Relaxed structures: HfVSe4

In HfVSe4, the spins of the V atoms were started parallel, alternating in sign from one plane of V to the next, or absent. Indices refer to the conventional cell of the ordered crystal (P21/m). On the hexagonal axes of the simpler crystal in which V and Hf aren't told apart, (010) is of the type {11-20}. The atoms, the lattice and the sizes of the moments relaxed in each state.

HfVSe4 (P21/m), spins ferromagnetic, relaxed in rev-vdW-DF2 (VASP):
{"group": "P2_1/m", "cell": {"a": 8.626, "b": 3.56, "c": 8.772, "beta": 90.08}, "sites": [["Hf", "2e", 0.3679, 0.75, 0.8637], ["Se", "2e", 0.0833, 0.25, 0.3314], ["Se", "2e", 0.149, 0.25, 0.9038], ["Se", "2e", 0.3236, 0.75, 0.5674], ["Se", "2e", 0.4058, 0.75, 0.1703], ["V", "2e", 0.115, 0.25, 0.6061]]}

HfVSe4 (started in P21/m), spins alternating (010) planes, relaxed in rev-vdW-DF2 (VASP):
{"group": "Pm", "cell": {"a": 8.615, "b": 3.527, "c": 8.758, "beta": 90.71}, "sites": [["Hf", "1a", 0.3675, 0, 0.8622], ["Hf", "1b", 0.6325, 0.5, 0.1378], ["Se", "1a", 0.3222, 0, 0.5653], ["Se", "1a", 0.4052, 0, 0.17], ["Se", "1a", 0.8527, 0, 0.0965], ["Se", "1a", 0.9159, 0, 0.6682], ["Se", "1b", 0.0841, 0.5, 0.3318], ["Se", "1b", 0.1472, 0.5, 0.9035], ["Se", "1b", 0.5948, 0.5, 0.8299], ["Se", "1b", 0.6778, 0.5, 0.4347], ["V", "1a", 0.8869, 0, 0.3928], ["V", "1b", 0.1132, 0.5, 0.6073]]}

HfVSe4 (P21/m), no spin, relaxed in rev-vdW-DF2 (VASP):
{"group": "P2_1/m", "cell": {"a": 8.614, "b": 3.527, "c": 8.758, "beta": 90.7}, "sites": [["Hf", "2e", 0.3675, 0.75, 0.8622], ["Se", "2e", 0.0841, 0.25, 0.3319], ["Se", "2e", 0.1472, 0.25, 0.9035], ["Se", "2e", 0.3222, 0.75, 0.5653], ["Se", "2e", 0.4051, 0.75, 0.1701], ["V", "2e", 0.1132, 0.25, 0.6073]]}
